Relaxed structures: SrMg2Y

Films of SrMg2Y with (110) faces were cut to different thicknesses. Each has the bulk's composition, and bare surfaces. Indices refer to the conventional cell of the ordered crystal (P4/mmm). The in-plane lattice was held at the bulk's, and all atoms relaxed.

SrMg2Y (P4/mmm), relaxed in r2SCAN+SOC:
{"group": "P4/mmm", "cell": {"a": 3.997, "c": 8.0}, "sites": [["Mg", "2h", 0.5, 0.5, 0.285], ["Sr", "1a", 0, 0, 0], ["Y", "1b", 0, 0, 0.5]]}

The (110) surface of SrMg2Y (P4/mmm), 5.6 Å film, relaxed in r2SCAN:
8
Lattice="7.9991 0 0 0 5.6528 0 0 0 15.7872" pbc="T T F"
Mg 2.226 0 6.421
Mg 5.773 0 6.421
Sr 0 2.826 6.431
Y 4 2.826 6.84
Y 4 0 8.947
Sr 0 0 9.356
Mg 2.226 2.826 9.366
Mg 5.773 2.826 9.366

The (110) surface of SrMg2Y (P4/mmm), 5.6 Å film, relaxed in PBEsol:
8
Lattice="7.8532 0 0 0 5.5748 0 0 0 15.7872" pbc="T T F"
Sr 0 2.787 5.738
Y 3.927 2.787 6.727
Mg 1.855 0 6.808
Mg 5.999 0 6.808
Mg 1.855 2.787 8.979
Mg 5.999 2.787 8.979
Y 3.927 0 9.061
Sr 0 0 10.049

The (110) surface of SrMg2Y (P4/mmm), 5.6 Å film, relaxed in r2SCAN+SOC:
8
Lattice="8.0001 0 0 0 5.6523 0 0 0 15.7872" pbc="T T F"
Mg 2.226 0 6.422
Mg 5.774 0 6.422
Sr 0 2.826 6.431
Y 4 2.826 6.839
Y 4 0 8.948
Sr 0 0 9.356
Mg 2.226 2.826 9.365
Mg 5.774 2.826 9.365

The (110) surface of SrMg2Y (P4/mmm), 8.4 Å film, relaxed in r2SCAN:
12
Lattice="7.9991 0 0 0 5.6528 0 0 0 18.5744" pbc="T T F"
Sr 0 2.826 6.106
Mg 2.304 0 6.552
Mg 5.695 0 6.552
Y 4 2.826 6.899
Sr 0 0 9.287
Y 4 0 9.287
Mg 1.904 2.826 9.287
Mg 6.095 2.826 9.287
Y 4 2.826 11.675
Mg 2.304 0 12.022
Mg 5.695 0 12.022
Sr 0 2.826 12.468

The (110) surface of SrMg2Y (P4/mmm), 8.4 Å film, relaxed in PBEsol:
12
Lattice="7.8532 0 0 0 5.5748 0 0 0 18.5744" pbc="T T F"
Sr 0 2.787 6.15
Mg 2.246 0 6.582
Mg 5.607 0 6.582
Y 3.927 2.787 6.932
Sr 0 0 9.287
Y 3.927 0 9.287
Mg 1.854 2.787 9.287
Mg 5.999 2.787 9.287
Y 3.927 2.787 11.643
Mg 2.246 0 11.993
Mg 5.607 0 11.993
Sr 0 2.787 12.424

The (110) surface of SrMg2Y (P4/mmm), 8.4 Å film, relaxed in r2SCAN+SOC:
12
Lattice="8.0001 0 0 0 5.6523 0 0 0 18.5744" pbc="T T F"
Sr 0 2.826 6.107
Mg 2.305 0 6.553
Mg 5.696 0 6.553
Y 4 2.826 6.899
Sr 0 0 9.287
Y 4 0 9.287
Mg 1.905 2.826 9.287
Mg 6.095 2.826 9.287
Y 4 2.826 11.675
Mg 2.305 0 12.022
Mg 5.696 0 12.022
Sr 0 2.826 12.468

The (110) surface of SrMg2Y (P4/mmm), 11.1 Å film, relaxed in r2SCAN:
16
Lattice="7.9991 0 0 0 5.6528 0 0 0 21.3616" pbc="T T F"
Sr 0 2.826 6.127
Mg 2.365 0 6.457
Mg 5.634 0 6.457
Y 4 2.826 6.868
Sr 0 0 9.051
Y 4 0 9.286
Mg 2.072 2.826 9.362
Mg 5.927 2.826 9.362
Mg 2.072 0 12
Mg 5.927 0 12
Y 4 2.826 12.075
Sr 0 2.826 12.311
Y 4 0 14.494
Mg 2.365 2.826 14.905
Mg 5.634 2.826 14.905
Sr 0 0 15.235

The (110) surface of SrMg2Y (P4/mmm), 11.1 Å film, relaxed in PBEsol:
16
Lattice="7.8532 0 0 0 5.5748 0 0 0 21.3616" pbc="T T F"
Sr 0 2.787 6.207
Mg 2.307 0 6.461
Mg 5.547 0 6.461
Y 3.927 2.787 6.935
Sr 0 0 9.051
Y 3.927 0 9.263
Mg 2.029 2.787 9.419
Mg 5.824 2.787 9.419
Mg 2.029 0 11.942
Mg 5.824 0 11.942
Y 3.927 2.787 12.098
Sr 0 2.787 12.31
Y 3.927 0 14.427
Mg 2.307 2.787 14.9
Mg 5.547 2.787 14.9
Sr 0 0 15.154

The (110) surface of SrMg2Y (P4/mmm), 11.1 Å film, relaxed in r2SCAN+SOC:
16
Lattice="8.0001 0 0 0 5.6523 0 0 0 21.3616" pbc="T T F"
Sr 0 2.826 6.127
Mg 2.366 0 6.457
Mg 5.634 0 6.457
Y 4 2.826 6.868
Sr 0 0 9.051
Y 4 0 9.287
Mg 2.072 2.826 9.362
Mg 5.928 2.826 9.362
Mg 2.072 0 12
Mg 5.928 0 12
Y 4 2.826 12.075
Sr 0 2.826 12.31
Y 4 0 14.494
Mg 2.366 2.826 14.904
Mg 5.634 2.826 14.904
Sr 0 0 15.234

The (110) surface of SrMg2Y (P4/mmm), 13.9 Å film, relaxed in r2SCAN:
20
Lattice="7.9991 0 0 0 5.6528 0 0 0 24.1488" pbc="T T F"
Sr 0 2.826 6.13
Mg 2.349 0 6.457
Mg 5.65 0 6.457
Y 4 2.826 6.649
Sr 0 0 9.14
Y 4 0 9.263
Mg 2.192 2.826 9.255
Mg 5.807 2.826 9.255
Mg 2.257 0 12.074
Mg 5.742 0 12.074
Sr 0 2.826 12.074
Y 4 2.826 12.074
Y 4 0 14.886
Mg 2.192 2.826 14.894
Mg 5.807 2.826 14.894
Sr 0 0 15.009
Y 4 2.826 17.499
Mg 2.349 0 17.692
Mg 5.65 0 17.692
Sr 0 2.826 18.019

The (110) surface of SrMg2Y (P4/mmm), 13.9 Å film, relaxed in PBEsol:
20
Lattice="7.8532 0 0 0 5.5748 0 0 0 24.1488" pbc="T T F"
Sr 0 2.787 6.228
Mg 2.28 0 6.537
Mg 5.574 0 6.537
Y 3.927 2.787 6.759
Sr 0 0 9.193
Y 3.927 0 9.301
Mg 2.121 2.787 9.306
Mg 5.732 2.787 9.306
Mg 2.194 0 12.074
Mg 5.659 0 12.074
Sr 0 2.787 12.074
Y 3.927 2.787 12.074
Y 3.927 0 14.848
Mg 2.121 2.787 14.843
Mg 5.732 2.787 14.843
Sr 0 0 14.956
Y 3.927 2.787 17.39
Mg 2.28 0 17.612
Mg 5.574 0 17.612
Sr 0 2.787 17.921

The (110) surface of SrMg2Y (P4/mmm), 13.9 Å film, relaxed in r2SCAN+SOC:
20
Lattice="8.0001 0 0 0 5.6523 0 0 0 24.1488" pbc="T T F"
Sr 0 2.826 6.131
Mg 2.349 0 6.457
Mg 5.651 0 6.457
Y 4 2.826 6.65
Sr 0 0 9.14
Y 4 0 9.263
Mg 2.193 2.826 9.255
Mg 5.807 2.826 9.255
Mg 2.258 0 12.074
Mg 5.742 0 12.074
Sr 0 2.826 12.074
Y 4 2.826 12.074
Y 4 0 14.886
Mg 2.193 2.826 14.894
Mg 5.807 2.826 14.894
Sr 0 0 15.009
Y 4 2.826 17.499
Mg 2.349 0 17.692
Mg 5.651 0 17.692
Sr 0 2.826 18.018
